Relaxed structures: Zr2TiVSi4

In Zr2TiVSi4, every V atom was replaced by Ta or W. Each began in the structure of Zr2TiVSi4, and the atoms and the lattice relaxed within its symmetry.

Zr2TiVSi4 (Pmm2), unstable to distortion according to a learned potential, relaxed in LDA (SIESTA):
{"group": "Pmm2", "cell": {"a": 3.599, "b": 7.296, "c": 4.738}, "sites": [["Si", "2g", 0, 0.2408, 0.622], ["Si", "2h", 0.5, 0.2662, 0.9872], ["Ti", "1c", 0.5, 0, 0.6195], ["V", "1b", 0, 0.5, 0.9744], ["Zr", "1a", 0, 0, 0.1308], ["Zr", "1d", 0.5, 0.5, 0.4628]]}

Zr2TiTaSi4 (Pmm2), unstable to distortion according to a learned potential, relaxed in r2SCAN (VASP):
{"group": "Pmm2", "cell": {"a": 3.68, "b": 7.516, "c": 4.881}, "sites": [["Si", "2g", 0, 0.2358, 0.6172], ["Si", "2h", 0.5, 0.2565, 0.9856], ["Ta", "1b", 0, 0.5, 0.9861], ["Ti", "1c", 0.5, 0, 0.6124], ["Zr", "1a", 0, 0, 0.1215], ["Zr", "1d", 0.5, 0.5, 0.4804]]}

Zr2TiTaSi4 (Pmm2), unstable to distortion according to a learned potential, relaxed in LDA (SIESTA):
{"group": "Pmm2", "cell": {"a": 3.664, "b": 7.39, "c": 4.764}, "sites": [["Si", "2g", 0, 0.2377, 0.6067], ["Si", "2h", 0.5, 0.2548, 0.9953], ["Ta", "1b", 0, 0.5, 0.9905], ["Ti", "1c", 0.5, 0, 0.6087], ["Zr", "1a", 0, 0, 0.1212], ["Zr", "1d", 0.5, 0.5, 0.4816]]}

Zr2TiWSi4 (Pmm2), unstable to distortion according to a learned potential, relaxed in r2SCAN (VASP):
{"group": "Pmm2", "cell": {"a": 3.616, "b": 7.47, "c": 4.919}, "sites": [["Si", "2g", 0, 0.2365, 0.6301], ["Si", "2h", 0.5, 0.2595, 0.981], ["Ti", "1c", 0.5, 0, 0.6204], ["W", "1b", 0, 0.5, 0.9727], ["Zr", "1a", 0, 0, 0.1302], ["Zr", "1d", 0.5, 0.5, 0.4606]]}

Zr2TiWSi4 (Pmm2), unstable to distortion according to a learned potential, relaxed in LDA (SIESTA):
{"group": "Pmm2", "cell": {"a": 3.598, "b": 7.354, "c": 4.814}, "sites": [["Si", "2g", 0, 0.2378, 0.6205], ["Si", "2h", 0.5, 0.2572, 0.9887], ["Ti", "1c", 0.5, 0, 0.6159], ["W", "1b", 0, 0.5, 0.9779], ["Zr", "1a", 0, 0, 0.1297], ["Zr", "1d", 0.5, 0.5, 0.4641]]}
